Computed properties of MgSc2HfO6 (R3)

The starting structure is a calculated one from the Alexandria database (agm004951956).

Method
Structure relaxed by PBEsol in our DFT code. Also run on that structure: the hybrid HSE06 (our DFT code). Relaxed separately: the machine-learned potential MACE-MPA-0.

Computing times, on virtual CPUs of a shared AMD EPYC server
Method | k-points | One run
PBEsol (our DFT code) | 6×6×6 | 37 s on 1 CPU
r2SCAN (our DFT code) | 6×6×6 | 30 s on 1 CPU
mBEEF (VASP) | 6×6×6 | not given
DD-RSH-CAM (VASP) | 3×3×3 | not given
HSE06 (our DFT code) | 3×3×3 | 37 s on 1 CPU
RPA@r2SCAN (VASP) | n/a | not given
HSE06+BSE (VASP) | 5×5×5 | not given
MACE-MPA-0 | n/a | under 1 s on 1 CPU
One run is the wall time to compute the 10-atom cell from scratch, at fixed geometry with those k-points, plus any analysis of its bands, orbitals and charges, which differs between methods. One run of DD-RSH-CAM (VASP) leaves out the run for its permittivity. Semilocal runs correct the energies, forces and stresses of HSE06 (our DFT code) for a coarse k-mesh, and a single run's time leaves them out. The time of a method with +BSE in its name includes its semilocal bands and screening, but not the run whose gap it borrows. The RPA's time for a cell covers about twenty starts of its program, on the primitive cell and several k-meshes, which count as one run.

The HSE06 k-mesh is coarse, which can put its gap about 0.05 eV off.

Properties
Band gap (eV): PBEsol gives 4.58, HSE06 gives 6.41
Formation energy (eV/atom): PBEsol gives −3.396, MACE-MPA-0 gives −3.500
Volume per atom (Å³): PBEsol gives 11.48, MACE-MPA-0 gives 11.87
Mean static permittivity: PBEsol gives 17.7
Bulk modulus (GPa): PBEsol gives 171, MACE-MPA-0 gives 154
Harmonic-mean electron mass (m_e): HSE06 gives 1.828

In PBEsol the gap is nearly direct; the valence edge is mainly O p; the conduction edge is mainly Sc d and Hf d. mBEEF in the program VASP disagrees on the harmonic-mean electron mass, giving 2.885 m_e. The hybrid DD-RSH-CAM in the program VASP disagrees on the band gap, giving 8.06 eV. Excitons were added by the Bethe-Salpeter equation (HSE06+BSE, in VASP), on PBEsol bands moved rigidly to the gap of HSE06. In tests, such excitons' binding energies lay up to 35% above those of published calculations. The ions are held still. In a polar crystal their screening weakens the real binding, at times severalfold if it is well under 1 eV. The equation's k-mesh and limited bands can put its refractive index 5% off, or 10% near the absorption edge. HSE06's gap is often 1 to 3 eV too narrow in a wide-gap crystal, and about 1 eV in a thin film, which puts the excitons too low by as much, and an index up to 15% too high. In HSE06+BSE, the lowest direct exciton's binding energy is 0.98 eV, the lowest bright exciton's energy is 5.47 eV and the mean refractive index at 589 nm is 2.10. The binding energy counts from the smallest direct gap, and that exciton is bright.

Stability
At 0 K, PBEsol finds no imaginary vibration at the zone centre. The RPA's numerical error is about 5 meV per atom in a crystal with a clear gap and 15 in one without, or at times three times that, so it doesn't resolve smaller differences. In RPA@r2SCAN (VASP), at the PBEsol geometry and so with some strain energy, this crystal's formation energy from the elements is −3.631 eV/atom.

Structure
{"space_group": "R3 (No. 146, hexagonal axes)", "abc_angstrom": [5.3, 5.3, 14.153], "angles": [90, 90, 120], "sites": [["O", "9b", 0.0048, 0.3047, 0.106], ["O", "9b", 0.3314, 0.37, 0.2712], ["Mg", "3a", 0, 0, 0.9997], ["Sc", "3a", 0, 0, 0.2131], ["Sc", "3a", 0, 0, 0.7105], ["Hf", "3a", 0, 0, 0.5004]]}

Hf has 6 O at 2.03 to 2.15 Å; Mg has 6 O at 2.08 to 2.20 Å; Sc has 6 O at 2.04 to 2.21 Å.